TiMo2SnSe8 (C2/m)

This crystal was modelled from TiMo2SnS8 (C2/m; itself made from SnS2 by substitution) by replacing S by Se.

How was it computed?
We optimised the atoms and lattice with plane-wave PBEsol, keeping the symmetry. For comparison we relaxed it with the machine-learned potential SevenNet-0 and r2SCAN.

Computing times, on virtual CPUs of a shared Intel Xeon (Granite Rapids) server
Method | k-points | One run
PBEsol | 6×6×5 | 3.4 min on 1 CPU
r2SCAN | 6×6×5 | 2.7 min on 2 CPUs
SevenNet-0 | n/a | under 1 s on 1 CPU
One run is the wall time to compute the 12-atom cell from scratch, at fixed geometry with those k-points, plus any analysis of its bands, orbitals and charges, which differs between methods.

A machine-learned potential finds that this structure, once disturbed, distorts and gains at least 14 meV per atom. The density of states is a broadened average over interpolated bands, and can be 20% or more from the value at the Fermi level itself.

Where are the atoms?
data_TiMo2SnSe8
_symmetry_space_group_name_H-M 'C2/m'
_symmetry_Int_Tables_number 12
_cell_length_a 11.883
_cell_length_b 6.722
_cell_length_c 7.756
_cell_angle_alpha 90
_cell_angle_beta 120.4
_cell_angle_gamma 90
loop_
_atom_site_label
_atom_site_fract_x
_atom_site_fract_y
_atom_site_fract_z
Se1 0.2435 0 0.7409
Se2 0.006 0.2675 0.2737
Se3 0.2629 0 0.2663
Ti1 0 0 0.5
Mo1 0.25 0.25 0.5
Sn1 0 0 0

What is known of its stability?
At 0 K, SevenNet-0 finds it unstable, with imaginary vibration at the zone centre (down to 72i cm⁻¹).

What does the calculation predict?
Property | Method and value
Formation energy (eV/atom) | PBEsol gives −0.559, SevenNet-0 gives −0.661, r2SCAN gives −0.614
Volume per atom (Å³) | PBEsol gives 22.27, SevenNet-0 gives 23.27, r2SCAN gives 23.44
Bulk modulus (GPa) | SevenNet-0 gives 36
Density of states within 0.4 eV of E_F (states/eV per atom) | PBEsol gives 0.49, r2SCAN gives 0.51

It has no band gap in PBEsol, and the states at the Fermi level are mainly Mo d and Se p. The tight-binding model GFN1-xTB disagrees on the density of states within 0.4 eV of E_F, giving 0.84 states/eV per atom.